Relaxed structures: Ti2PtNiSi4

Biaxial strain was applied to Ti2PtNiSi4 in the (010) plane. Positive strain is tensile. Indices refer to the conventional cell of the ordered crystal (Pm). The atoms and the rest of the lattice relaxed, so that the only stress is the imposed one.

Ti2PtNiSi4 (Pm), relaxed in PBE (VASP):
{"group": "Pm", "cell": {"a": 5.921, "b": 2.959, "c": 6.639, "beta": 90.48}, "sites": [["Ni", "1b", 0.4952, 0.5, 0.6825], ["Pt", "1b", 0.9909, 0.5, 0.8196], ["Si", "1a", 0.1908, 0, 0.5671], ["Si", "1a", 0.6632, 0, 0.9287], ["Si", "1b", 0.3308, 0.5, 0.0249], ["Si", "1b", 0.8209, 0.5, 0.4744], ["Ti", "1a", 0.0031, 0, 0.1979], ["Ti", "1a", 0.505, 0, 0.3049]]}

Ti2PtNiSi4 (Pm), -0.5% biaxial strain in the (010) plane, relaxed in PBE (VASP):
{"group": "Pm", "cell": {"a": 5.891, "b": 2.983, "c": 6.605, "beta": 90.48}, "sites": [["Ni", "1b", 0.4951, 0.5, 0.6823], ["Pt", "1b", 0.9906, 0.5, 0.8198], ["Si", "1a", 0.1904, 0, 0.5682], ["Si", "1a", 0.6629, 0, 0.9279], ["Si", "1b", 0.3315, 0.5, 0.0256], ["Si", "1b", 0.8212, 0.5, 0.4734], ["Ti", "1a", 0.0032, 0, 0.1976], ["Ti", "1a", 0.5051, 0, 0.3052]]}

Ti2PtNiSi4 (Pm), +0.5% biaxial strain in the (010) plane, relaxed in PBE (VASP):
{"group": "Pm", "cell": {"a": 5.95, "b": 2.934, "c": 6.672, "beta": 90.48}, "sites": [["Ni", "1b", 0.4953, 0.5, 0.6826], ["Pt", "1b", 0.9913, 0.5, 0.8194], ["Si", "1a", 0.1913, 0, 0.5659], ["Si", "1a", 0.6634, 0, 0.9296], ["Si", "1b", 0.3301, 0.5, 0.0243], ["Si", "1b", 0.8206, 0.5, 0.4754], ["Ti", "1a", 0.0029, 0, 0.1981], ["Ti", "1a", 0.5051, 0, 0.3047]]}

Ti2PtNiSi4 (Pm), +1% biaxial strain in the (010) plane, relaxed in PBE (VASP):
{"group": "Pm", "cell": {"a": 5.98, "b": 2.909, "c": 6.705, "beta": 90.48}, "sites": [["Ni", "1b", 0.4954, 0.5, 0.6828], ["Pt", "1b", 0.9917, 0.5, 0.8192], ["Si", "1a", 0.1917, 0, 0.5648], ["Si", "1a", 0.6636, 0, 0.9303], ["Si", "1b", 0.3294, 0.5, 0.0237], ["Si", "1b", 0.8204, 0.5, 0.4764], ["Ti", "1a", 0.0027, 0, 0.1983], ["Ti", "1a", 0.5051, 0, 0.3045]]}

Ti2PtNiSi4 (Pm), +1% biaxial strain in the (010) plane, other dimensions held, relaxed in PBE (VASP):
{"group": "Pm", "cell": {"a": 5.98, "b": 2.959, "c": 6.705, "beta": 90.48}, "sites": [["Ni", "1b", 0.4957, 0.5, 0.6833], ["Pt", "1b", 0.9916, 0.5, 0.8187], ["Si", "1a", 0.1915, 0, 0.5672], ["Si", "1a", 0.664, 0, 0.9288], ["Si", "1b", 0.3297, 0.5, 0.0243], ["Si", "1b", 0.8202, 0.5, 0.475], ["Ti", "1a", 0.0028, 0, 0.1981], ["Ti", "1a", 0.5045, 0, 0.3046]]}
